Relaxed structures: Fe3Co2Pt

Films of Fe3Co2Pt with (10-10) faces were cut to different thicknesses. Each has the bulk's composition, and bare surfaces. Indices refer to the conventional cell of the ordered crystal (P-3m1). The in-plane lattice was held at the bulk's, and all atoms relaxed.

Fe3Co2Pt (P-3m1), spin-polarized, relaxed in PBEsol:
{"group": "P-3m1", "cell": {"a": 4.047, "c": 5.042}, "sites": [["Co", "2d", "1/3", "2/3", 0.6822], ["Fe", "1b", 0, 0, 0.5], ["Fe", "2d", "1/3", "2/3", 0.2065], ["Pt", "1a", 0, 0, 0]]}

The (10-10) surface of Fe3Co2Pt (P-3m1), 3.5 Å film, spin-polarized, relaxed in PBEsol:
6
Lattice="4.0473 0 0 0 5.0417 0 0 0 15.3368" pbc="T T F"
Fe 0 1.073 6.48
Co 0 3.507 6.743
Pt 2.024 0 7.668
Fe 2.024 2.521 7.668
Co 0 1.534 8.594
Fe 0 3.969 8.857

The (10-10) surface of Fe3Co2Pt (P-3m1), 3.5 Å film, spin-polarized, relaxed in r2SCAN:
6
Lattice="4.1213 0 0 0 5.0722 0 0 0 15.3368" pbc="T T F"
Fe 0 1.021 6.52
Co 0 3.423 6.679
Pt 2.061 0 7.668
Fe 2.061 2.536 7.668
Co 0 1.649 8.657
Fe 0 4.051 8.816

The (10-10) surface of Fe3Co2Pt (P-3m1), 7.0 Å film, spin-polarized, relaxed in PBEsol:
12
Lattice="4.0473 0 0 0 5.0417 0 0 0 18.8419" pbc="T T F"
Fe 0 1.109 6.606
Co 0 3.471 6.803
Pt 2.024 5.004 7.452
Fe 2.024 2.501 7.641
Co 0 1.719 8.857
Fe 0 4.205 8.953
Fe 2.024 0.837 9.889
Co 2.024 3.322 9.985
Fe 0 2.541 11.201
Pt 0 0.038 11.39
Co 2.024 1.571 12.039
Fe 2.024 3.933 12.236

The (10-10) surface of Fe3Co2Pt (P-3m1), 7.0 Å film, spin-polarized, relaxed in r2SCAN:
12
Lattice="4.1213 0 0 0 5.0722 0 0 0 18.8419" pbc="T T F"
Fe 0 1.09 6.531
Co 0 3.441 6.726
Pt 2.061 5.068 7.522
Fe 2.061 2.53 7.57
Co 0 1.694 8.841
Fe 0 4.168 8.898
Fe 2.061 0.904 9.944
Co 2.061 3.378 10
Pt 0 0.004 11.32
Fe 0 2.542 11.272
Co 2.061 1.631 12.116
Fe 2.061 3.983 12.31

The (10-10) surface of Fe3Co2Pt (P-3m1), 10.5 Å film, spin-polarized, relaxed in PBEsol:
18
Lattice="4.0473 0 0 0 5.0417 0 0 0 22.3471" pbc="T T F"
Fe 0 1.007 6.669
Co 0 3.341 6.756
Pt 2.024 4.873 7.357
Fe 2.024 2.392 7.709
Fe 0 4.183 8.836
Co 0 1.735 8.91
Fe 2.024 0.879 9.845
Co 2.024 3.389 10.06
Pt 0 0 11.174
Fe 0 2.521 11.174
Co 2.024 1.653 12.288
Fe 2.024 4.162 12.503
Co 0 3.306 13.437
Fe 0 0.859 13.511
Fe 2.024 2.65 14.638
Pt 2.024 0.169 14.99
Co 0 1.701 15.591
Fe 0 4.035 15.678

The (10-10) surface of Fe3Co2Pt (P-3m1), 10.5 Å film, spin-polarized, relaxed in r2SCAN:
18
Lattice="4.1213 0 0 0 5.0722 0 0 0 22.3471" pbc="T T F"
Fe 0 1.068 6.492
Co 0 3.418 6.655
Fe 2.061 2.526 7.539
Pt 2.061 5.066 7.501
Co 0 1.665 8.809
Fe 0 4.118 8.815
Fe 2.061 0.926 9.928
Co 2.061 3.384 9.997
Pt 0 0 11.174
Fe 0 2.536 11.174
Co 2.061 1.688 12.35
Fe 2.061 4.146 12.419
Fe 0 0.954 13.532
Co 0 3.407 13.538
Pt 2.061 0.006 14.846
Fe 2.061 2.546 14.808
Co 0 1.654 15.692
Fe 0 4.004 15.856

The (10-10) surface of Fe3Co2Pt (P-3m1), 14.0 Å film, spin-polarized, relaxed in PBEsol:
24
Lattice="4.0473 0 0 0 5.0417 0 0 0 25.8522" pbc="T T F"
Fe 0 0.897 6.663
Co 0 3.248 6.795
Pt 2.024 4.784 7.451
Fe 2.024 2.289 7.69
Co 0 1.551 8.919
Fe 0 3.999 8.917
Fe 2.024 0.713 9.898
Co 2.024 3.185 10.022
Fe 0 2.424 11.271
Pt 0 4.934 11.257
Co 2.024 1.379 12.216
Fe 2.024 3.757 12.376
Fe 0 1.285 13.477
Co 0 3.663 13.637
Pt 2.024 0.108 14.595
Fe 2.024 2.618 14.581
Co 0 1.857 15.83
Fe 0 4.329 15.955
Fe 2.024 1.043 16.935
Co 2.024 3.49 16.933
Fe 0 2.752 18.162
Pt 0 0.257 18.402
Co 2.024 1.794 19.057
Fe 2.024 4.145 19.189

The (10-10) surface of Fe3Co2Pt (P-3m1), 14.0 Å film, spin-polarized, relaxed in r2SCAN:
24
Lattice="4.1213 0 0 0 5.0722 0 0 0 25.8522" pbc="T T F"
Fe 0 1.07 6.476
Co 0 3.419 6.637
Fe 2.061 2.524 7.512
Pt 2.061 5.062 7.474
Co 0 1.674 8.787
Fe 0 4.134 8.794
Fe 2.061 0.928 9.904
Co 2.061 3.383 9.961
Fe 0 2.54 11.147
Pt 0 0.011 11.17
Co 2.061 1.658 12.327
Fe 2.061 4.081 12.328
Fe 0 0.992 13.524
Co 0 3.414 13.526
Fe 2.061 2.532 14.705
Pt 2.061 5.062 14.682
Co 0 1.689 15.892
Fe 0 4.144 15.948
Fe 2.061 0.938 17.058
Co 2.061 3.398 17.065
Fe 0 2.549 18.341
Pt 0 0.01 18.378
Co 2.061 1.654 19.215
Fe 2.061 4.002 19.376
